Monoclinic Al7P3Sb4 from first principles

Al7P3Sb4 was modelled from Al7P3As4 (C2; itself made from AlAs by substitution) by replacing As by Sb.

The geometry is from PBE (Quantum ESPRESSO, 40 Ry cutoff) under symmetry constraints. Single-point runs followed with the hybrid HSE06@PBE (GPAW). Values from the machine-learned potential PET-OMat-S follow a separate relaxation.

Computing times, on virtual CPUs of a shared server
Method | k-points | One run
PBE (Quantum ESPRESSO) | 5×5×3 | 2.3 min on 6 CPUs
HSE06@PBE (GPAW) | 3×3×2 | not given
PET-OMat-S | n/a | under 1 s on 1 CPU
One run is the wall time to compute the 14-atom cell from scratch, at fixed geometry with those k-points, plus any analysis of its bands, orbitals and charges, which differs between methods.

The formation energy's elemental references include orthorhombic P.

Band gap (eV): PBE gives 1.20, HSE06@PBE gives 1.76
Formation energy (eV/atom): PBE gives −0.336, PET-OMat-S gives −0.321
Volume per atom (Å³): PBE gives 25.67, PET-OMat-S gives 25.69
Bulk modulus (GPa): PET-OMat-S gives 61
Harmonic-mean hole mass (m_e): PBE gives 0.28

In PBE the gap is indirect; the valence edge is mainly Sb p and P p.

At 0 K, PET-OMat-S finds no imaginary vibration in a supercell of 56 atoms.

data_Al7P3Sb4
_symmetry_space_group_name_H-M 'C2'
_symmetry_Int_Tables_number 5
_cell_length_a 13.158
_cell_length_b 5.912
_cell_length_c 9.339
_cell_angle_alpha 90
_cell_angle_beta 98.4
_cell_angle_gamma 90
loop_
_atom_site_label
_atom_site_fract_x
_atom_site_fract_y
_atom_site_fract_z
Al1 0.2804 0.2798 0.3833
Al2 0 0.2477 0.5
Al3 0.0719 0.8235 0.2144
Al4 0.3669 0.7723 0.0629
P1 0.1417 0.0342 0.4287
P2 0 0.0351 0
Sb1 0.4299 0.0371 0.2891
Sb2 0.2154 0.5368 0.1533